Fe4CoGe2 (R-3m)

The starting structure is a calculated one from the Alexandria database (agm006052558).

How was it computed?
PBEsol: plane-wave DFT (VASP), gave the structure
MACE-MPA-0: machine-learned potential, relaxed for itself
r2SCAN: meta-GGA DFT (VASP), at the PBEsol geometry

Computing times, on virtual CPUs of a shared Intel Xeon server
Method | k-points | One run
PBEsol (VASP) | 12×12×12 | not given
r2SCAN (VASP) | 12×12×12 | not given
RPA@PBEsol (VASP) | n/a | not given
MACE-MPA-0 | n/a | under 1 s on 1 CPU
PBEsol+DMFT (w2dynamics) | 10×10×10 | 15 min on 8 CPUs
One run is the wall time to compute the 7-atom cell from scratch, at fixed geometry with those k-points, plus any analysis of its bands, orbitals and charges, which differs between methods. The RPA's time for a cell covers about twenty starts of its program, on the primitive cell and several k-meshes, which count as one run. DMFT's k-points and times are for primitive cells, which can have fewer atoms, and one run covers its bands and all the iterations of its loop.

The density of states is a broadened average over interpolated bands, and can be 20% or more from the value at the Fermi level itself. The spins were started parallel, and another order may lie lower.

Where are the atoms?
data_Fe4CoGe2
_symmetry_space_group_name_H-M 'R-3m'
_symmetry_Int_Tables_number 166
_cell_length_a 3.966
_cell_length_b 3.966
_cell_length_c 17.583
_cell_angle_alpha 90
_cell_angle_beta 90
_cell_angle_gamma 120
loop_
_atom_site_label
_atom_site_fract_x
_atom_site_fract_y
_atom_site_fract_z
Fe1 0 0 0.1407
Fe2 0 0 0.4294
Co1 0 0 0
Ge1 0 0 0.2789

What does the calculation predict?
Property | PBEsol | MACE-MPA-0 | r2SCAN
Formation energy (eV/atom) | −0.147 | −0.089 | n/a
Spin moment per atom (μB) | 1.22 | n/a | 1.42
Volume per atom (Å³) | 11.40 | 12.09 | n/a
Bulk modulus (GPa) | n/a | 147 | n/a
Density of states at E_F (states/eV per atom) | 0.52 | n/a | 0.56

It has no band gap in PBEsol, and the states at the Fermi level are mainly Fe d. Dynamical mean-field theory (PBEsol+DMFT in w2dynamics; U = 7.3 eV and J = 0.88 eV on Co d; U = 6.6 eV and J = 0.82 eV on Fe d) describes the paramagnet at 600 K. Such results depend on U and J. The paramagnet is a bad metal, in which d electrons of Fe scatter too strongly to form quasiparticles, so it has no mass enhancement. It has unscreened d moments of up to 2.0 μB.

What is known of its stability?
At 0 K, MACE-MPA-0 finds no imaginary vibration in a supercell of 56 atoms. The RPA's numerical error is about 5 meV per atom in a crystal with a clear gap and 15 in one without (40 in a magnetic metal), or at times three times that, so it doesn't resolve smaller differences. Its formation energies count from magnetic elements whose own energies can be 0.1 to 0.2 eV per atom off. In RPA@PBEsol (VASP), at the PBEsol geometry and so with some strain energy, this crystal's formation energy from the elements is −0.050 eV/atom.